Relaxed structures: Hf3Zr3SiC2N3

Biaxial strain was applied to Hf3Zr3SiC2N3 in the (001) plane. Positive strain is tensile. Indices refer to the conventional cell of the ordered crystal (Cm). On the hexagonal axes of the simpler crystal in which Si and C aren't told apart, (001) is of the type {0001}. The atoms and the rest of the lattice relaxed, so that the only stress is the imposed one.

Hf3Zr3SiC2N3 (Cm), -0.8% biaxial strain in the (001) plane, relaxed in PBEsol (VASP):
{"group": "Cm", "cell": {"a": 5.743, "b": 9.932, "c": 5.774, "beta": 109.49}, "sites": [["C", "4b", 0.0021, 0.3333, 0.0066], ["Hf", "2a", 0.2321, 0.5, 0.2651], ["Hf", "4b", 0.2665, 0.1797, 0.2566], ["N", "2a", 0.498, 0, 0.4937], ["N", "4b", 0.4977, 0.3351, 0.4938], ["Si", "2a", 0.0008, 0, 0.0013], ["Zr", "2a", 0.2663, 0, 0.7349], ["Zr", "4b", 0.235, 0.3211, 0.7455]]}

Hf3Zr3SiC2N3 (Cm), +0.8% biaxial strain in the (001) plane, relaxed in PBEsol (VASP):
{"group": "Cm", "cell": {"a": 5.836, "b": 10.092, "c": 5.725, "beta": 110.0}, "sites": [["C", "4b", 0.0021, 0.3334, 0.0063], ["Hf", "2a", 0.2309, 0.5, 0.2658], ["Hf", "4b", 0.2671, 0.1804, 0.256], ["N", "2a", 0.4981, 0, 0.4939], ["N", "4b", 0.4977, 0.3344, 0.4941], ["Si", "2a", 0.0012, 0, 0.0021], ["Zr", "2a", 0.266, 0, 0.7335], ["Zr", "4b", 0.235, 0.3209, 0.746]]}

Hf3Zr3SiC2N3 (Cm), +1.6% biaxial strain in the (001) plane, relaxed in PBEsol (VASP):
{"group": "Cm", "cell": {"a": 5.882, "b": 10.172, "c": 5.702, "beta": 110.25}, "sites": [["C", "4b", 0.498, 0.1665, 0.9938], ["Hf", "2a", 0.2698, 0, 0.7339], ["Hf", "4b", 0.2325, 0.3192, 0.7443], ["N", "2a", 0.0018, 0.5, 0.506], ["N", "4b", 0.0023, 0.166, 0.5057], ["Si", "2a", 0.4986, 0.5, 0.9974], ["Zr", "2a", 0.2341, 0.5, 0.2674], ["Zr", "4b", 0.2651, 0.1791, 0.2538]]}

Hf3Zr3SiC2N3 (Cm), +1.6% biaxial strain in the (001) plane, other dimensions held, relaxed in PBEsol (VASP):
{"group": "Cm", "cell": {"a": 5.882, "b": 10.172, "c": 5.759, "beta": 110.04}, "sites": [["C", "4b", 0.4979, 0.1666, 0.9936], ["Hf", "2a", 0.27, 0, 0.7344], ["Hf", "4b", 0.2325, 0.3191, 0.7446], ["N", "2a", 0.0018, 0.5, 0.5063], ["N", "4b", 0.0024, 0.1663, 0.5059], ["Si", "2a", 0.4987, 0.5, 0.9976], ["Zr", "2a", 0.2338, 0.5, 0.2668], ["Zr", "4b", 0.2651, 0.1793, 0.2534]]}
